Relaxed structures: Ag4ClI3

A uniaxial stress strained Ag4ClI3 along [11-20]. Positive strain is tensile. The atoms and the rest of the lattice relaxed, so that the only stress is the imposed one.

Ag4ClI3 (P3m1), -1% uniaxial strain along [11-20], relaxed in PBE+D3(BJ) (VASP):
{"group": "Cm", "cell": {"a": 7.673, "b": 4.357, "c": 14.01, "beta": 90.03}, "sites": [["Ag", "2a", 0.0006, 0, 0.6891], ["Ag", "2a", 0.1694, 0.5, 0.0499], ["Ag", "2a", 0.3306, 0, 0.5787], ["Ag", "2a", 0.4988, 0.5, 0.1719], ["Cl", "2a", 0.0004, 0, 0.9842], ["I", "2a", 0.0004, 0, 0.4827], ["I", "2a", 0.1693, 0.5, 0.2593], ["I", "2a", 0.3305, 0, 0.7841]]}

Ag4ClI3 (P3m1), +1% uniaxial strain along [11-20], relaxed in PBE+D3(BJ) (VASP):
{"group": "Cm", "cell": {"a": 7.572, "b": 4.445, "c": 13.969, "beta": 90.03}, "sites": [["Ag", "2a", 0.0006, 0, 0.6896], ["Ag", "2a", 0.1639, 0.5, 0.5782], ["Ag", "2a", 0.336, 0, 0.0492], ["Ag", "2a", 0.4989, 0.5, 0.1727], ["Cl", "2a", 0.0003, 0, 0.9844], ["I", "2a", 0.0004, 0, 0.4828], ["I", "2a", 0.1638, 0.5, 0.7841], ["I", "2a", 0.3361, 0, 0.259]]}

Ag4ClI3 (P3m1), +2% uniaxial strain along [11-20], relaxed in PBE+D3(BJ) (VASP):
{"group": "Cm", "cell": {"a": 7.518, "b": 4.489, "c": 13.951, "beta": 90.07}, "sites": [["Ag", "2a", 0.159, 0.5, 0.5781], ["Ag", "2a", 0.3411, 0, 0.0488], ["Ag", "2a", 0.4993, 0.5, 0.1729], ["Ag", "2a", 0.4995, 0.5, 0.6898], ["Cl", "2a", 0.0025, 0, 0.9845], ["I", "2a", 0.1591, 0.5, 0.7841], ["I", "2a", 0.3405, 0, 0.2589], ["I", "2a", 0.4991, 0.5, 0.4828]]}

Ag4ClI3 (P3m1), +2% uniaxial strain along [11-20], other dimensions held, relaxed in PBE+D3(BJ) (VASP):
{"group": "Cm", "cell": {"a": 7.623, "b": 4.489, "c": 13.991, "beta": 90.0}, "sites": [["Ag", "2a", 0.0008, 0, 0.6905], ["Ag", "2a", 0.1636, 0.5, 0.5777], ["Ag", "2a", 0.3363, 0, 0.0479], ["Ag", "2a", 0.4986, 0.5, 0.1739], ["Cl", "2a", 0.0002, 0, 0.9856], ["I", "2a", 0.0007, 0, 0.4841], ["I", "2a", 0.1633, 0.5, 0.7831], ["I", "2a", 0.3365, 0, 0.2573]]}
